Hexagonal Dy3Co11B4 from first principles

The starting structure is Materials Project mp-30907.

VASP relaxed the atoms and the lattice in PBE, with PBE PAW potentials (B, Co, Dy_3), a 520 eV cutoff, Gaussian smearing of 0.1 eV and 6×6×3 k-points along the computed cell's own vectors. The spins are collinear and spin–orbit coupling is left out, so no moment has an orbital part. An atom's moment is the part within a sphere round it, so the atoms' moments needn't add up to the cell's. In a test, such moments on V to Ni lay typically 0.2 to 0.4 μB from measured ordered moments.

Computing times, on virtual CPUs of a shared Intel Xeon server
Method | k-points | Work | Runs | Total CPU time
PBE (VASP) | 6×6×3 | 1 cell of 18 atoms, relaxed | 6 | 2 h
A total includes any relaxation, mostly from another method's geometry, and further runs for band edges, spin states, other properties or references, whose cells and meshes can differ.

The 4f electrons of Dy are frozen in the core, as in Dy³⁺, so no computed moment includes theirs. By Hund's rules the free ion has 10 μB, from spin and orbit together, and a crystal's field can lower that. The PBE formation energy is against the pure elements, each relaxed by the same method, and has no fitted corrections. In a test on known compounds, such values lay typically 0.05 eV per atom from measured enthalpies, and over 0.18 in one case of ten. It doesn't show whether the crystal is stable against other compounds.

Net spin moment of the 18-atom cell, without the 4f electrons of Dy: PBE gives 6.89 μB
Formation energy: PBE gives −0.373 eV/atom
Volume: PBE gives 11.81 Å³ per atom

In PBE the state given has parallel spins, and no gap or one of under 0.1 eV. Its spins started with sizes of 2.5 μB on Co. The crystal was first relaxed from a start with parallel spins, and two other patterns of signs were then tried at that geometry. Both ended with much the same moments as the first. An order that wasn't tried may lie lower. The relaxation kept the symmetry of the atoms and their starting spins. Any distortions of under 0.02 Å were then averaged out.

The crystal is hexagonal (P6/mmm). Its 18-atom cell in fractional coordinates:
a, b, c = 5.024, 5.024, 9.724 Å; α, β, γ = 90°, 90°, 120°
B 0.6667 0.3333 0.6505
B 0.3333 0.6667 0.6505
B 0.3333 0.6667 0.3495
B 0.6667 0.3333 0.3495
Co 0.5 0 0.5
Co 0.5 0.5 0.5
Co 0 0.5 0.2025
Co 0.5 0 0.2025
Co 0.5 0.5 0.2025
Co 0 0.5 0.7975
Co 0.5 0 0.7975
Co 0.5 0.5 0.7975
Co 0.6667 0.3333 0
Co 0.3333 0.6667 0
Co 0 0.5 0.5
Dy 0 0 0.6584
Dy 0 0 0.3416
Dy 0 0 0

Spin moments in μB, without the 4f electrons of Dy, in the same order of atoms:
PBE: −0.02 −0.02 −0.02 −0.02 0.12 0.12 0.67 0.67 0.67 0.67 0.67 0.67 1.60 1.60 0.12 −0.12 −0.12 −0.22

The measured lattice constant a is 5.038 Å (Zlotea et al., 2002), while PBE gives 5.024 Å. The measured lattice constant c is 9.794 Å (Zlotea et al., 2002), while PBE gives 9.724 Å.